Relaxed structures: B2PSb

Films of B2PSb with (11-20) faces were cut to different thicknesses. Each has the bulk's composition, and bare surfaces. Indices refer to the conventional cell of the ordered crystal (R3m). The in-plane lattice was held at the bulk's, and all atoms relaxed.

The (11-20) surface of B2PSb (R3m), 5.2 Å film, relaxed in r2SCAN (VASP):
12
Lattice="6.0343 -0.002 0 -1.9926 5.6688 0 0 0 16.455" pbc="T T F"
Sb 3.089 2.183 6.162
P -0.94 4.858 6.572
B 2.689 0.076 6.77
B 4.977 3 7.183
B 0.239 0.013 8.228
P 0.204 1.998 8.228
B 2.027 2.626 8.228
Sb 2.138 4.877 8.228
B 4.977 3 9.272
B 2.689 0.076 9.685
P -0.94 4.858 9.883
Sb 3.089 2.183 10.293

The (11-20) surface of B2PSb (R3m), 5.2 Å film, relaxed in PBEsol (VASP):
12
Lattice="6.0148 -0.0003 0 -1.9846 5.646 0 0 0 16.455" pbc="T T F"
Sb 3.092 2.183 6.174
P -0.944 4.836 6.563
B 2.663 0.093 6.807
B 4.954 3.001 7.229
B 0.247 0.001 8.228
P 0.218 1.97 8.228
B 2.034 2.594 8.228
Sb 2.139 4.85 8.228
B 4.954 3.001 9.226
B 2.663 0.093 9.648
P -0.944 4.836 9.892
Sb 3.092 2.183 10.281

The (11-20) surface of B2PSb (R3m), 6.9 Å film, relaxed in r2SCAN (VASP):
16
Lattice="6.0343 -0.002 0 -1.9926 5.6688 0 0 0 18.1825" pbc="T T F"
Sb 3.034 2.177 6.057
P -0.964 4.911 6.625
B 2.727 0.093 6.792
B 4.985 2.978 7.009
B 1.96 2.683 8.088
P 0.126 2.071 8.231
Sb 2.098 4.888 8.242
B 0.18 0.033 8.289
Sb 3.094 2.054 9.941
B -0.817 2.868 9.894
P -0.87 4.905 9.951
B 0.964 5.517 10.095
B 5.981 0.143 11.173
B 1.73 2.927 11.39
P 0.032 2.076 11.557
Sb 2.038 5.011 12.125

The (11-20) surface of B2PSb (R3m), 6.9 Å film, relaxed in PBEsol (VASP):
16
Lattice="6.0148 -0.0003 0 -1.9846 5.646 0 0 0 18.1825" pbc="T T F"
Sb 3.028 2.183 6.062
P -0.964 4.892 6.644
B 2.716 0.11 6.81
B 4.964 2.966 7.03
B 1.958 2.661 8.085
P 0.128 2.051 8.237
Sb 2.096 4.866 8.247
B 0.18 0.031 8.304
Sb 3.088 2.043 9.935
B -0.812 2.854 9.878
P -0.864 4.874 9.946
B 0.966 5.484 10.098
B 5.956 0.143 11.153
B 1.723 2.932 11.373
P 0.029 2.069 11.538
Sb 2.036 5.006 12.121

The (11-20) surface of B2PSb (R3m), 8.6 Å film, relaxed in r2SCAN (VASP):
20
Lattice="6.0343 -0.002 0 -1.9926 5.6688 0 0 0 19.9101" pbc="T T F"
Sb 3.008 2.198 6.074
P -0.983 4.915 6.621
B 2.699 0.097 6.746
B 4.966 2.987 7.035
B 1.955 2.708 8.12
Sb 2.093 4.908 8.162
B 0.173 0.027 8.308
P 0.12 2.073 8.272
Sb 3.07 2.07 9.955
B -0.796 2.867 9.955
P -0.905 4.948 9.955
B 0.925 5.546 9.955
B 0.173 0.027 11.602
P 0.12 2.073 11.638
Sb 2.093 4.908 11.748
B 1.955 2.708 11.79
B 4.966 2.987 12.875
B 2.699 0.097 13.164
P -0.983 4.915 13.289
Sb 3.008 2.198 13.836

The (11-20) surface of B2PSb (R3m), 8.6 Å film, relaxed in PBEsol (VASP):
20
Lattice="6.0148 -0.0003 0 -1.9846 5.646 0 0 0 19.9101" pbc="T T F"
Sb 3.002 2.206 6.085
P -0.985 4.895 6.64
B 2.683 0.113 6.764
B 4.946 2.975 7.059
B 1.954 2.688 8.125
Sb 2.09 4.888 8.165
B 0.173 0.025 8.321
P 0.122 2.055 8.282
Sb 3.068 2.062 9.955
B -0.786 2.855 9.955
P -0.904 4.92 9.955
B 0.922 5.517 9.955
B 0.173 0.025 11.589
P 0.122 2.055 11.628
Sb 2.09 4.888 11.745
B 1.954 2.688 11.785
B 4.946 2.975 12.851
B 2.683 0.113 13.146
P -0.985 4.895 13.27
Sb 3.002 2.206 13.826

The (11-20) surface of B2PSb (R3m), 10.4 Å film, relaxed in r2SCAN (VASP):
24
Lattice="6.0343 -0.002 0 -1.9926 5.6688 0 0 0 21.6376" pbc="T T F"
Sb 3.009 2.204 6.045
P -0.994 4.924 6.66
B 2.689 0.117 6.759
B 4.954 2.987 7.043
B 1.936 2.715 8.078
Sb 2.078 4.912 8.173
B 0.156 0.035 8.343
P 0.107 2.081 8.281
Sb 3.065 2.078 9.885
B -0.805 2.863 9.973
P -0.908 4.945 9.988
B 0.922 5.559 9.975
P 0.088 2.111 11.649
B 0.191 0.028 11.665
B 1.918 2.725 11.663
Sb 2.069 4.912 11.752
B -0.841 2.869 13.294
P -0.889 4.915 13.357
Sb 3.074 2.078 13.465
B 0.94 5.549 13.559
B 5.95 0.152 14.595
B 1.693 2.951 14.879
P 0.003 2.09 14.978
Sb 2.013 5.039 15.592

The (11-20) surface of B2PSb (R3m), 10.4 Å film, relaxed in PBEsol (VASP):
24
Lattice="6.0148 -0.0003 0 -1.9846 5.646 0 0 0 21.6376" pbc="T T F"
Sb 3.004 2.215 6.063
P -0.99 4.902 6.694
B 2.672 0.138 6.785
B 4.93 2.978 7.076
B 1.932 2.692 8.083
Sb 2.076 4.893 8.182
P 0.105 2.065 8.296
B 0.154 0.034 8.362
Sb 3.065 2.072 9.884
B -0.796 2.849 9.975
P -0.906 4.919 9.993
B 0.92 5.528 9.981
P 0.086 2.096 11.645
B 0.196 0.026 11.663
B 1.913 2.705 11.656
Sb 2.073 4.895 11.754
B -0.838 2.857 13.276
P -0.887 4.888 13.341
Sb 3.068 2.07 13.456
B 0.939 5.515 13.555
B 5.922 0.155 14.562
P 0.003 2.079 14.944
B 1.68 2.961 14.852
Sb 2.012 5.038 15.575
